Relaxed structures: CoNi3Cu3

Films of CoNi3Cu3 with (11-20) faces were cut to different thicknesses. Each has the bulk's composition, and bare surfaces. The in-plane lattice was held at the bulk's, and all atoms relaxed.

The (11-20) surface of CoNi3Cu3 (R3m), 3.7 Å film, spin-polarized, relaxed in PBEsol:
21
Lattice="14.3023 -0.0019 0 -0.4267 4.2605 0 0 0 15.4705" pbc="T T F"
Cu 10.168 0.3 6.517
Cu 7.969 1.567 6.522
Cu 11.975 3.316 6.522
Ni 1.969 0.9 6.6
Ni 5.785 2.779 6.608
Ni 3.685 3.973 6.605
Co -0.142 2.071 6.651
Ni 6.03 0.658 7.735
Cu 12.126 1.169 7.735
Ni 3.894 1.827 7.735
Cu 9.964 2.436 7.735
Ni 1.764 3.023 7.735
Cu 7.772 3.702 7.735
Co -0.342 4.222 7.735
Co -0.142 2.071 8.82
Ni 1.969 0.9 8.87
Cu 7.969 1.567 8.949
Ni 5.785 2.779 8.862
Cu 11.975 3.316 8.948
Ni 3.685 3.973 8.866
Cu 10.168 0.3 8.953

The (11-20) surface of CoNi3Cu3 (R3m), 3.7 Å film, spin-polarized, relaxed in r2SCAN:
21
Lattice="14.4226 0.0045 0 -0.4284 4.2773 0 0 0 15.4705" pbc="T T F"
Cu 10.252 0.308 6.519
Cu 8.038 1.543 6.523
Cu 12.057 3.356 6.518
Ni 1.988 0.913 6.596
Co -0.153 2.122 6.63
Ni 5.853 2.758 6.59
Ni 3.734 3.982 6.582
Co 0.071 0.009 7.735
Ni 6.062 0.609 7.735
Cu 12.222 1.207 7.735
Ni 3.941 1.841 7.735
Cu 10.043 2.45 7.735
Ni 1.79 3.044 7.735
Cu 7.852 3.692 7.735
Co -0.153 2.122 8.84
Ni 1.988 0.913 8.874
Cu 8.038 1.543 8.948
Ni 5.853 2.758 8.88
Ni 3.734 3.982 8.889
Cu 10.252 0.308 8.951
Cu 12.057 3.356 8.953

The (11-20) surface of CoNi3Cu3 (R3m), 4.9 Å film, spin-polarized, relaxed in PBEsol:
28
Lattice="14.3023 -0.0019 0 -0.4267 4.2605 0 0 0 16.7057" pbc="T T F"
Cu 10.173 0.295 6.525
Cu 7.96 1.549 6.527
Cu 11.972 3.307 6.53
Ni 1.966 0.912 6.629
Ni 5.786 2.774 6.623
Ni 3.681 3.978 6.631
Co -0.127 2.087 6.694
Ni 6.022 0.654 7.71
Cu 12.143 1.163 7.671
Ni 3.902 1.836 7.7
Cu 9.957 2.427 7.66
Ni 1.767 3.036 7.687
Cu 7.77 3.69 7.672
Co -0.359 4.234 7.692
Cu 10.171 0.296 9.046
Ni 1.981 0.906 9.019
Cu 7.983 1.559 9.033
Co -0.146 2.104 9.014
Ni 5.809 2.784 8.996
Cu 11.93 3.293 9.035
Ni 3.688 3.966 9.006
Co -0.34 4.217 10.012
Ni 5.999 0.644 10.083
Ni 3.894 1.848 10.074
Ni 1.753 3.042 10.076
Cu 12.185 1.177 10.176
Cu 9.96 2.426 10.181
Cu 7.746 3.679 10.179

The (11-20) surface of CoNi3Cu3 (R3m), 4.9 Å film, spin-polarized, relaxed in r2SCAN:
28
Lattice="14.4226 0.0045 0 -0.4284 4.2773 0 0 0 16.7057" pbc="T T F"
Cu 10.251 0.299 6.527
Cu 8.028 1.544 6.533
Cu 12.053 3.327 6.529
Ni 2.004 0.93 6.632
Ni 5.847 2.779 6.608
Ni 3.716 3.994 6.611
Co -0.142 2.113 6.697
Ni 6.074 0.645 7.722
Cu 12.232 1.175 7.664
Ni 3.961 1.838 7.71
Cu 10.034 2.439 7.659
Ni 1.795 3.052 7.709
Cu 7.839 3.699 7.664
Co -0.369 4.272 7.662
Cu 10.248 0.3 9.047
Ni 2.009 0.914 8.997
Cu 8.053 1.56 9.042
Co -0.154 2.133 9.044
Ni 5.86 2.784 8.984
Cu 12.018 3.314 9.042
Ni 3.746 3.977 8.995
Co -0.356 4.252 10.008
Ni 6.061 0.641 10.097
Ni 3.93 1.855 10.095
Ni 1.789 3.069 10.074
Cu 12.267 1.188 10.177
Cu 10.037 2.437 10.179
Cu 7.814 3.683 10.173

The (11-20) surface of CoNi3Cu3 (R3m), 6.2 Å film, spin-polarized, relaxed in PBEsol:
35
Lattice="14.3023 -0.0019 0 -0.4267 4.2605 0 0 0 17.9409" pbc="T T F"
Cu 10.174 0.302 6.501
Cu 7.952 1.548 6.508
Cu 11.986 3.327 6.511
Ni 1.968 0.9 6.63
Ni 5.773 2.768 6.629
Ni 3.681 3.971 6.63
Co -0.12 2.095 6.676
Ni 6.022 0.64 7.707
Cu 12.148 1.179 7.676
Ni 3.896 1.828 7.717
Cu 9.961 2.434 7.665
Ni 1.766 3.029 7.699
Cu 7.767 3.687 7.672
Co -0.347 4.233 7.726
Cu 10.169 0.302 8.97
Ni 1.959 0.903 8.97
Cu 7.981 1.559 8.97
Co -0.162 2.099 8.97
Ni 5.811 2.769 8.97
Cu 11.941 3.306 8.97
Ni 3.688 3.968 8.97
Ni 6.022 0.64 10.234
Ni 3.896 1.828 10.224
Ni 1.766 3.029 10.242
Co -0.347 4.233 10.215
Cu 12.148 1.179 10.265
Cu 9.961 2.434 10.276
Cu 7.767 3.687 10.269
Ni 1.968 0.9 11.311
Co -0.12 2.095 11.265
Ni 5.773 2.768 11.312
Ni 3.681 3.971 11.311
Cu 10.174 0.302 11.44
Cu 7.952 1.548 11.433
Cu 11.986 3.327 11.43

The (11-20) surface of CoNi3Cu3 (R3m), 6.2 Å film, spin-polarized, relaxed in r2SCAN:
35
Lattice="14.4226 0.0045 0 -0.4284 4.2773 0 0 0 17.9409" pbc="T T F"
Cu 10.251 0.3 6.505
Cu 8.014 1.542 6.51
Cu 12.063 3.33 6.513
Ni 1.993 0.926 6.632
Ni 5.816 2.781 6.609
Ni 3.716 3.997 6.606
Co -0.107 2.129 6.661
Ni 6.061 0.633 7.705
Cu 12.245 1.181 7.67
Ni 3.948 1.848 7.708
Cu 10.033 2.438 7.666
Ni 1.81 3.058 7.703
Cu 7.835 3.691 7.67
Co -0.359 4.259 7.724
Cu 10.248 0.299 8.97
Ni 1.998 0.927 8.97
Cu 8.044 1.551 8.97
Co -0.151 2.107 8.97
Ni 5.875 2.778 8.97
Cu 12.023 3.314 8.97
Ni 3.739 4.001 8.97
Ni 6.061 0.633 10.236
Ni 3.948 1.848 10.233
Ni 1.81 3.058 10.238
Co -0.359 4.259 10.217
Cu 12.245 1.181 10.271
Cu 10.033 2.438 10.275
Cu 7.835 3.691 10.271
Ni 1.993 0.926 11.308
Co -0.107 2.129 11.28
Ni 5.816 2.781 11.332
Ni 3.716 3.997 11.335
Cu 10.251 0.3 11.435
Cu 8.014 1.542 11.431
Cu 12.063 3.33 11.428
